Computed properties of Ag2CdSiSTe3 (P1)

This crystal was built from Ag2CdSiSTe3 (Cm) by rearranging the Ag and Cd atoms into a pattern of space group P1.

Structure relaxed by HSE06 in the program VASP. Relaxed separately: r2SCAN (VASP) and the machine-learned potential PET-MAD-S 1.6.

Computing times, on virtual CPUs of a shared Intel Xeon server
Method | k-points | One run
HSE06 (VASP) | 2×2×2 | 5.3 min on 16 CPUs
r2SCAN (VASP) | 4×4×3 | 5.1 min on 6 CPUs
PET-MAD-S 1.6 | n/a | under 1 s on 1 CPU
One run is the wall time to compute the 16-atom cell from scratch, at fixed geometry with those k-points, plus any analysis of its bands, orbitals and charges, which differs between methods. Semilocal runs correct the energies, forces and stresses of HSE06 (VASP) for a coarse k-mesh, and a single run's time leaves them out.

Spin-orbit coupling is left out of the properties listed below, though the crystal holds Te. The formation energy's elemental references include the S8 molecule. The HSE06 k-mesh is coarse, which can put its gap about 0.05 eV off.

Triclinic, P1 (No. 1), with a = 7.499 Å, b = 7.522 Å, c = 8.707 Å, α = 89.1°, β = 88.8°, γ = 72.0°
Si (0.232, 0.242, 0.781), (0.735, 0.721, 0.280)
S (0.127, 0.135, 0.987), (0.632, 0.631, 0.483)
Ag (0.732, 0.279, 0.510), (0.221, 0.774, 0.998), (0.279, 0.718, 0.504), (0.739, 0.727, 0.751)
Cd (0.759, 0.232, 0.001), (0.234, 0.239, 0.266)
Te (0.115, 0.106, 0.551), (0.608, 0.621, 0.040), (0.087, 0.634, 0.259), (0.585, 0.119, 0.755), (0.635, 0.079, 0.268), (0.127, 0.588, 0.758)

Property | HSE06 | r2SCAN | PET-MAD-S 1.6
Band gap (eV) | 1.01 | 0.55 | n/a
Formation energy (eV/atom) | −0.324 | −0.285 | −0.295
Volume per atom (Å³) | 29.19 | 28.97 | 29.00
Bulk modulus (GPa) | n/a | n/a | 43

In HSE06 the valence edge is mainly Te p. PBEsol in the program VASP disagrees on the band gap, giving 0.24 eV.

At 0 K, PET-MAD-S 1.6 finds no imaginary vibration at the zone centre. In HSE06 another ordering, of space group P1, lies 13 meV/atom lower.